Orthorhombic Ta5VFeIr from first principles

Ta5VFeIr was modelled from V6FeIr (Pm-3) by replacing 83.3% of the V by Ta in an ordered pattern.

How was it computed?
The DFT code relaxed the cell in r2SCAN, with the DFT code's soft PAW datasets, plane waves to 500 eV, Gaussian smearing of 0.1 eV. A copy was also relaxed with the hybrid HSE06 and PBEsol.

Computing times, on virtual CPUs of a shared AMD EPYC server
Method | k-points | One run
r2SCAN | 9×9×9 | 3.7 min on 1 CPU
PBEsol | 9×9×9 | 2.3 min on 1 CPU
r2SCAN+rVV10 | 9×9×9 | 2 min on 1 CPU
HSE06 | 7×7×7 | 2.5 min on 8 CPUs
One run is the wall time to compute the 8-atom cell from scratch, at fixed geometry with those k-points, plus any analysis of its bands, orbitals and charges, which differs between methods.

The properties listed below are for a state with no moment on Fe. HSE06 tends to make a metal's bands too wide and its moments too large, so a GGA is often nearer to measurement. The density of states is a broadened average over interpolated bands, and can be 20% or more from the value at the Fermi level itself.

Where are the atoms?
The crystal is orthorhombic (Pmm2). Its primitive cell in extended XYZ format, in Å:
8
Lattice="5.0584 0 0 0 5.076 0 0 0 4.9857" pbc="T T T"
Ta 1.252 0 2.483
Ta 3.807 0 2.483
Ta 2.529 1.264 0.01
Ta 2.529 3.812 0.01
Ta 0 2.538 3.756
V 0 2.538 1.243
Fe 0 0 4.979
Ir 2.529 2.538 2.487

What is known of its stability?
At 0 K, PBEsol finds no imaginary vibration at the zone centre. Its r2SCAN energy of mixing from V6FeIr and Ta6FeIr in the Pm-3 structure is +29 meV/atom.

What does the calculation predict?
Property | Method and value
Formation energy (eV/atom) | r2SCAN gives −0.217, HSE06 gives −0.134, PBEsol gives −0.261
Volume per atom (Å³) | r2SCAN gives 16.00, HSE06 gives 15.90, PBEsol gives 15.76
Bulk modulus (GPa) | r2SCAN gives 242, PBEsol gives 245
Density of states within 0.4 eV of E_F (states/eV per atom) | r2SCAN gives 0.62, HSE06 gives 0.42, PBEsol gives 0.70
Shear modulus (GPa) | r2SCAN gives 117, PBEsol gives 117

It has no band gap in r2SCAN. It has none in HSE06 either.